Trigonal CsYMnCl6 from first principles

CsYMnCl6 was derived from CsYMnBr6 (P312) by replacing Br by Cl, then rearranging the Mn and Y atoms into a pattern of space group P-31c.

The geometry is from HSE06 (VASP, 500 eV cutoff) under symmetry constraints. Values from r2SCAN (VASP) and the machine-learned potential PET-OMat-S follow a separate relaxation.

Computing times, on virtual CPUs of a shared Intel Xeon server
Method | k-points | One run
HSE06 (VASP) | 2×2×1 | not given
r2SCAN (VASP) | 4×4×2 | not given
DD-r2SCANH (VASP) | 2×2×1 | not given
PET-OMat-S | n/a | under 1 s on 1 CPU
PBEsol+DMFT (w2dynamics) | 6×6×2 | 21 min on 8 CPUs
One run is the wall time to compute the 18-atom cell from scratch, at fixed geometry with those k-points, plus any analysis of its bands, orbitals and charges, which differs between methods. One run of DD-r2SCANH (VASP) leaves out the run for its permittivity. Semilocal runs correct the energies, forces and stresses of HSE06 (VASP) for a coarse k-mesh, and a single run's time leaves them out. DMFT's k-points and times are for primitive cells, which can have fewer atoms, and one run covers its bands and all the iterations of its loop.

The formation energy's elemental references include antiferromagnetic fcc Mn. The HSE06 k-mesh is coarse, which can put its gap about 0.1 eV off. Bulk CsYMnCl6 (P-31c order) was computed with parallel spins. At its relaxed geometry under PBEsol, one antiparallel start ends within 15 meV per magnetic atom, so the true order is left open.

The crystal is trigonal (P-31c). Its primitive cell in POSCAR format:
CsYMnCl6
1.0
6.813 0 0
-3.4065 5.9002 0
0 0 15.5135
Mn Y Cl Cs
2 2 12 2
Direct
0.6667 0.3333 0.25
0.3333 0.6667 0.75
0.6667 0.3333 0.75
0.3333 0.6667 0.25
0.3833 0.0091 0.1541
0.3741 0.9909 0.6541
0.9909 0.3741 0.1541
0.0091 0.3833 0.6541
0.6259 0.6167 0.1541
0.6167 0.6259 0.6541
0.9909 0.6167 0.3459
0.0091 0.6259 0.8459
0.6259 0.0091 0.3459
0.6167 0.9909 0.8459
0.3833 0.3741 0.3459
0.3741 0.3833 0.8459
0 0 0
0 0 0.5

At 0 K, PET-OMat-S finds no imaginary vibration in a supercell of 72 atoms.

Method | Band gap (eV) | Formation energy (eV/atom) | Spin moment per atom (μB) | Volume per atom (Å³)
HSE06 | 5.53 | −2.159 | 0.56 | 34.64
r2SCAN | 3.78 | −2.249 | 0.56 | 34.14
PET-OMat-S | n/a | −2.072 | n/a | 34.90

In HSE06 the valence edge is mainly Cl p and Mn d. The hybrid DD-r2SCANH in the program VASP disagrees on the band gap, giving 7.75 eV. Dynamical mean-field theory (PBEsol+DMFT in w2dynamics; U = 6.8 eV and J = 0.76 eV on Mn d; a static U of 4 eV on Cl p) describes the paramagnet at 600 K. Such results depend on U and J, and a gap is typically 0.6 eV off. The paramagnet is an insulator, whose states are 41% Mn d just below the gap and 0% just above. It has a gap of about 4.8 eV and unscreened d moments of up to 4.9 μB.